Relaxed structures: RuSi

A uniaxial stress strained RuSi along [111]. Positive strain is tensile. The atoms and the rest of the lattice relaxed, so that the only stress is the imposed one.

RuSi (Pm-3m), -1.2% uniaxial strain along [111], relaxed in r2SCAN (our DFT code):
{"group": "R-3m", "cell": {"a": 4.138, "c": 4.985}, "sites": [["Ru", "3a", 0, 0, 0], ["Si", "3b", 0, 0, 0.5]]}

RuSi (Pm-3m), -1.2% uniaxial strain along [111], relaxed in PBEsol (our DFT code):
{"group": "R-3m", "cell": {"a": 4.133, "c": 4.979}, "sites": [["Ru", "3a", 0, 0, 0], ["Si", "3b", 0, 0, 0.5]]}

RuSi (Pm-3m), -1.2% uniaxial strain along [111], relaxed in HSE06 (our DFT code):
{"group": "R-3m", "cell": {"a": 4.122, "c": 4.965}, "sites": [["Ru", "3a", 0, 0, 0], ["Si", "3b", 0, 0, 0.5]]}

RuSi (Pm-3m), -2.4% uniaxial strain along [111], relaxed in r2SCAN (our DFT code):
{"group": "R-3m", "cell": {"a": 4.158, "c": 4.924}, "sites": [["Ru", "3a", 0, 0, 0], ["Si", "3b", 0, 0, 0.5]]}

RuSi (Pm-3m), -2.4% uniaxial strain along [111], relaxed in PBEsol (our DFT code):
{"group": "R-3m", "cell": {"a": 4.152, "c": 4.918}, "sites": [["Ru", "3a", 0, 0, 0], ["Si", "3b", 0, 0, 0.5]]}

RuSi (Pm-3m), -2.4% uniaxial strain along [111], relaxed in HSE06 (our DFT code):
{"group": "R-3m", "cell": {"a": 4.142, "c": 4.905}, "sites": [["Ru", "3a", 0, 0, 0], ["Si", "3b", 0, 0, 0.5]]}

RuSi (Pm-3m), -3.6% uniaxial strain along [111], relaxed in r2SCAN (our DFT code):
{"group": "R-3m", "cell": {"a": 4.177, "c": 4.864}, "sites": [["Ru", "3a", 0, 0, 0], ["Si", "3b", 0, 0, 0.5]]}

RuSi (Pm-3m), -3.6% uniaxial strain along [111], relaxed in PBEsol (our DFT code):
{"group": "R-3m", "cell": {"a": 4.171, "c": 4.858}, "sites": [["Ru", "3a", 0, 0, 0], ["Si", "3b", 0, 0, 0.5]]}

RuSi (Pm-3m), -3.6% uniaxial strain along [111], relaxed in HSE06 (our DFT code):
{"group": "R-3m", "cell": {"a": 4.165, "c": 4.844}, "sites": [["Ru", "3a", 0, 0, 0], ["Si", "3b", 0, 0, 0.5]]}

RuSi (Pm-3m), -3.6% uniaxial strain along [111], relaxed in vdW-DF-cx (SIESTA):
{"group": "R-3m", "cell": {"a": 4.197, "c": 4.887}, "sites": [["Ru", "3a", 0, 0, 0], ["Si", "3b", 0, 0, 0.5]]}

RuSi (Pm-3m), -3.6% uniaxial strain along [111], other dimensions held, relaxed in r2SCAN (our DFT code):
{"group": "R-3m", "cell": {"a": 4.12, "c": 4.864}, "sites": [["Ru", "3a", 0, 0, 0], ["Si", "3b", 0, 0, 0.5]]}

RuSi (Pm-3m), -3.6% uniaxial strain along [111], other dimensions held, relaxed in PBEsol (our DFT code):
{"group": "R-3m", "cell": {"a": 4.115, "c": 4.858}, "sites": [["Ru", "3a", 0, 0, 0], ["Si", "3b", 0, 0, 0.5]]}

RuSi (Pm-3m), -3.6% uniaxial strain along [111], other dimensions held, relaxed in HSE06 (our DFT code):
{"group": "R-3m", "cell": {"a": 4.103, "c": 4.844}, "sites": [["Ru", "3a", 0, 0, 0], ["Si", "3b", 0, 0, 0.5]]}
